Relaxed structures: Ti2O3

The amount of F in Ti2O3 was varied, by putting it in place of one O atom in cells of 40 and 10 atoms. In each cell the atoms and the lattice relaxed.

Ti2O3 (R-3c), relaxed in r2SCAN (our DFT code):
{"group": "R-3c", "cell": {"a": 5.095, "c": 13.766}, "sites": [["O", "18e", 0, 0.3145, 0.75], ["Ti", "12c", 0, 0, 0.1559]]}

Ti2O3 (R-3c), relaxed in HISS (our DFT code):
{"group": "R-3c", "cell": {"a": 5.183, "c": 13.247}, "sites": [["O", "18e", 0, 0.3142, 0.25], ["Ti", "12c", 0, 0, 0.1602]]}

Ti2O3 (R-3c), relaxed in rev-vdW-DF2 (CP2K):
{"group": "R-3c", "cell": {"a": 5.091, "c": 13.922}, "sites": [["O", "18e", 0, 0.3129, 0.75], ["Ti", "12c", 0, 0, 0.1544]]}

F substituting for O in Ti2O3 (R-3c), 4.17% F, relaxed in r2SCAN (our DFT code):
{"group": "C2", "cell": {"a": 10.925, "b": 10.213, "c": 7.477, "beta": 95.33}, "sites": [["F", "2b", 0, 0.5827, 0.5], ["O", "2a", 0, 0.4092, 0], ["O", "2a", 0, 0.9076, 0], ["O", "2b", 0, 0.0928, 0.5], ["O", "4c", 0.078, 0.67, 0.1597], ["O", "4c", 0.078, 0.8251, 0.658], ["O", "4c", 0.0786, 0.1733, 0.1565], ["O", "4c", 0.0794, 0.3288, 0.6567], ["O", "4c", 0.1653, 0.9209, 0.3371], ["O", "4c", 0.1708, 0.0809, 0.8391], ["O", "4c", 0.1715, 0.5788, 0.8457], ["O", "4c", 0.1718, 0.4222, 0.3456], ["O", "4c", 0.247, 0.6564, 0.4996], ["O", "4c", 0.249, 0.8439, 0.0004], ["Ti", "4c", 0.0936, 0.7501, 0.9083], ["Ti", "4c", 0.0943, 0.2521, 0.9067], ["Ti", "4c", 0.0944, 0.2496, 0.4066], ["Ti", "4c", 0.0964, 0.7564, 0.4034], ["Ti", "4c", 0.154, 0.9984, 0.5936], ["Ti", "4c", 0.1557, 0.0034, 0.0886], ["Ti", "4c", 0.1563, 0.4999, 0.0963], ["Ti", "4c", 0.1683, 0.4936, 0.604]]}

F substituting for O in Ti2O3 (R-3c), 4.17% F, relaxed in PBEsol (our DFT code):
{"group": "C2", "cell": {"a": 10.963, "b": 10.09, "c": 7.456, "beta": 96.52}, "sites": [["F", "2b", 0, 0.5832, 0.5], ["O", "2a", 0, 0.4085, 0], ["O", "2a", 0, 0.9065, 0], ["O", "2b", 0, 0.0939, 0.5], ["O", "4c", 0.0776, 0.8227, 0.6555], ["O", "4c", 0.0778, 0.6713, 0.1572], ["O", "4c", 0.0781, 0.3282, 0.655], ["O", "4c", 0.0782, 0.1746, 0.155], ["O", "4c", 0.1654, 0.9216, 0.3376], ["O", "4c", 0.171, 0.0803, 0.8395], ["O", "4c", 0.1716, 0.5787, 0.847], ["O", "4c", 0.1724, 0.4228, 0.3471], ["O", "4c", 0.2472, 0.6548, 0.4986], ["O", "4c", 0.2493, 0.8455, 0.9995], ["Ti", "4c", 0.0951, 0.2524, 0.9053], ["Ti", "4c", 0.0952, 0.7511, 0.9063], ["Ti", "4c", 0.0959, 0.249, 0.4057], ["Ti", "4c", 0.0979, 0.7561, 0.4013], ["Ti", "4c", 0.1532, 0.9983, 0.5945], ["Ti", "4c", 0.1548, 0.0041, 0.089], ["Ti", "4c", 0.1552, 0.5, 0.098], ["Ti", "4c", 0.1675, 0.4925, 0.6064]]}

F substituting for O in Ti2O3 (R-3c), 4.17% F, relaxed in HSE06 (our DFT code):
{"group": "C2", "cell": {"a": 10.771, "b": 10.331, "c": 7.464, "beta": 93.34}, "sites": [["F", "2b", 0, 0.582, 0.5], ["O", "2a", 0, 0.41, 0], ["O", "2a", 0, 0.9075, 0], ["O", "2b", 0, 0.0924, 0.5], ["O", "4c", 0.0774, 0.8282, 0.6603], ["O", "4c", 0.0776, 0.6698, 0.1605], ["O", "4c", 0.0784, 0.1726, 0.1573], ["O", "4c", 0.0799, 0.3282, 0.657], ["O", "4c", 0.1647, 0.9222, 0.3335], ["O", "4c", 0.1705, 0.0822, 0.8383], ["O", "4c", 0.1714, 0.4215, 0.3461], ["O", "4c", 0.1724, 0.5786, 0.845], ["O", "4c", 0.2471, 0.6557, 0.4999], ["O", "4c", 0.2497, 0.8435, 0.9998], ["Ti", "4c", 0.0904, 0.2497, 0.4095], ["Ti", "4c", 0.0904, 0.7495, 0.9115], ["Ti", "4c", 0.0908, 0.2521, 0.9106], ["Ti", "4c", 0.0939, 0.7567, 0.4082], ["Ti", "4c", 0.1567, 0.9965, 0.5908], ["Ti", "4c", 0.1581, 0.0032, 0.084], ["Ti", "4c", 0.1606, 0.5004, 0.0942], ["Ti", "4c", 0.1701, 0.4937, 0.5992]]}

F substituting for O in Ti2O3 (R-3c), 16.7% F, relaxed in r2SCAN (our DFT code):
10
Lattice="2.584 4.4172 0.1386 -2.584 4.4172 0.1386 0 -2.7959 4.5228" pbc="T T T"
Ti 0.194 3.037 0.142
F -0.937 1.51 1.2
O 1.882 2.86 1.256
O -0.702 4.577 1.282
Ti 0.194 -0.017 2.258
Ti -0.193 5.817 2.788
O 0.647 1.719 3.431
O -1.937 2.922 3.63
O 1.045 4.529 3.6
Ti -0.193 3.241 4.412

F substituting for O in Ti2O3 (R-3c), 16.7% F, relaxed in PBEsol (our DFT code):
10
Lattice="2.5661 4.3738 0.1482 -2.5661 4.3738 0.1482 0 -2.7584 4.5171" pbc="T T T"
Ti 0.19 3.014 0.156
F -0.93 1.497 1.203
O 1.876 2.859 1.252
O -0.69 4.51 1.303
Ti 0.19 -0.019 2.251
Ti -0.187 5.782 2.786
O 0.632 1.704 3.409
O 1.042 4.492 3.61
O -1.935 2.906 3.663
Ti -0.187 3.202 4.434

F substituting for O in Ti2O3 (R-3c), 16.7% F, relaxed in LDA (Quantum ESPRESSO):
10
Lattice="2.5405 4.328 0.1512 -2.5405 4.328 0.1512 0 -2.725 4.4758" pbc="T T T"
Ti 0.181 2.982 0.163
F -0.929 1.483 1.195
O 1.861 2.843 1.239
O -0.68 4.451 1.301
Ti 0.181 -0.016 2.226
Ti -0.174 5.736 2.76
O 0.619 1.688 3.363
O 1.035 4.448 3.584
O -1.921 2.88 3.653
Ti -0.174 3.161 4.408

F substituting for O in Ti2O3 (R-3c), 16.7% F, relaxed in HSE06 (our DFT code):
10
Lattice="2.5804 4.4187 0.1365 -2.5804 4.4187 0.1365 0 -2.7985 4.5118" pbc="T T T"
Ti 0.205 3.034 0.127
F -0.928 1.51 1.196
O 1.882 2.839 1.259
O -0.699 4.599 1.271
Ti 0.205 -0.014 2.265
Ti -0.206 5.804 2.787
O 0.643 1.723 3.433
O -1.937 2.917 3.608
O 1.041 4.529 3.589
Ti -0.206 3.254 4.39

F substituting for O in Ti2O3 (R-3c), 16.7% F, relaxed in HISS (our DFT code):
10
Lattice="2.5785 4.4202 0.1251 -2.5785 4.4202 0.1251 0 -2.8105 4.4903" pbc="T T T"
Ti 0.203 3.034 0.113
F -0.94 1.507 1.185
O 1.879 2.827 1.249
O -0.699 4.609 1.247
Ti 0.203 -0.019 2.257
Ti -0.199 5.796 2.764
O 0.642 1.717 3.401
O -1.937 2.907 3.584
O 1.047 4.522 3.555
Ti -0.199 3.249 4.347

F substituting for O in Ti2O3 (R-3c), 16.7% F, relaxed in rev-vdW-DF2 (CP2K):
10
Lattice="2.592 4.4214 0.1426 -2.592 4.4214 0.1426 0 -2.7951 4.544" pbc="T T T"
Ti 0.19 3.044 0.156
F -0.944 1.512 1.207
O 1.889 2.879 1.258
O -0.703 4.566 1.299
Ti 0.19 -0.02 2.258
Ti -0.188 5.835 2.801
O 0.648 1.716 3.438
O 1.05 4.536 3.622
O -1.944 2.934 3.663
Ti -0.188 3.236 4.443
